Relaxed structures: MoTe2

Sheets with different numbers of (0001) layers were taken from layered MoTe2, stacked as in the bulk. Each sheet stands free in vacuum, and its atoms and in-plane lattice relaxed.

A sheet of MoTe2 (P63/mmc), 3 layers, relaxed in rev-vdW-DF2 (Quantum ESPRESSO):
9
Lattice="3.5352 0 0 -1.7676 3.0616 0 0 0 30.6977" pbc="T T F"
Te 1.768 1.021 6.45
Mo 0 2.041 8.259
Te 1.768 1.021 10.072
Te 0 2.041 13.537
Mo 1.768 1.021 15.349
Te 0 2.041 17.161
Te 1.768 1.021 20.626
Mo 0 2.041 22.439
Te 1.768 1.021 24.248
